Relaxed structures: MoGe2

In MoGe2, one Mo atom in 9 was replaced by Y, Er or Lu. All runs used one cell of 27 atoms, in which the atoms and the lattice relaxed.

Y substituting for Mo in MoGe2 (I4/mmm), 1 in 9, relaxed in PBEsol:
{"group": "I4/mmm", "cell": {"a": 9.998, "c": 8.313}, "sites": [["Ge", "4e", 0, 0, 0.3442], ["Ge", "16m", 0.1731, 0.1731, 0.1645], ["Ge", "16n", 0, 0.3327, 0.3383], ["Mo", "8h", 0.1672, 0.1672, 0.5], ["Mo", "8i", 0, 0.3357, 0], ["Y", "2a", 0, 0, 0]]}

Y substituting for Mo in MoGe2 (I4/mmm), 1 in 9, relaxed in r2SCAN:
{"group": "I4/mmm", "cell": {"a": 10.074, "c": 8.328}, "sites": [["Ge", "4e", 0, 0, 0.3454], ["Ge", "16m", 0.1739, 0.1739, 0.1642], ["Ge", "16n", 0, 0.3327, 0.3387], ["Mo", "8h", 0.167, 0.167, 0.5], ["Mo", "8i", 0, 0.3359, 0], ["Y", "2a", 0, 0, 0]]}

Er substituting for Mo in MoGe2 (I4/mmm), 1 in 9, spin-polarized, relaxed in PBEsol:
{"group": "I4/mmm", "cell": {"a": 9.98, "c": 8.305}, "sites": [["Er", "2a", 0, 0, 0], ["Ge", "4e", 0, 0, 0.3429], ["Ge", "16m", 0.1723, 0.1723, 0.1643], ["Ge", "16n", 0, 0.3326, 0.3383], ["Mo", "8h", 0.1672, 0.1672, 0.5], ["Mo", "8i", 0, 0.3353, 0]]}

Er substituting for Mo in MoGe2 (I4/mmm), 1 in 9, spin-polarized, relaxed in r2SCAN (doubtful):
{"group": "I4/mmm", "cell": {"a": 10.054, "c": 8.314}, "sites": [["Er", "2a", 0, 0, 0], ["Ge", "4e", 0, 0, 0.344], ["Ge", "16m", 0.1729, 0.1729, 0.1639], ["Ge", "16n", 0, 0.3327, 0.3386], ["Mo", "8h", 0.1671, 0.1671, 0.5], ["Mo", "8i", 0, 0.3355, 0]]}

Lu substituting for Mo in MoGe2 (I4/mmm), 1 in 9, relaxed in PBEsol:
{"group": "I4/mmm", "cell": {"a": 9.971, "c": 8.287}, "sites": [["Ge", "4e", 0, 0, 0.3421], ["Ge", "16m", 0.1718, 0.1718, 0.164], ["Ge", "16n", 0, 0.3326, 0.3381], ["Lu", "2a", 0, 0, 0], ["Mo", "8h", 0.1672, 0.1672, 0.5], ["Mo", "8i", 0, 0.3351, 0]]}

Lu substituting for Mo in MoGe2 (I4/mmm), 1 in 9, relaxed in r2SCAN:
{"group": "I4/mmm", "cell": {"a": 10.042, "c": 8.301}, "sites": [["Ge", "4e", 0, 0, 0.343], ["Ge", "16m", 0.1725, 0.1725, 0.1637], ["Ge", "16n", 0, 0.3326, 0.3385], ["Lu", "2a", 0, 0, 0], ["Mo", "8h", 0.1671, 0.1671, 0.5], ["Mo", "8i", 0, 0.3352, 0]]}
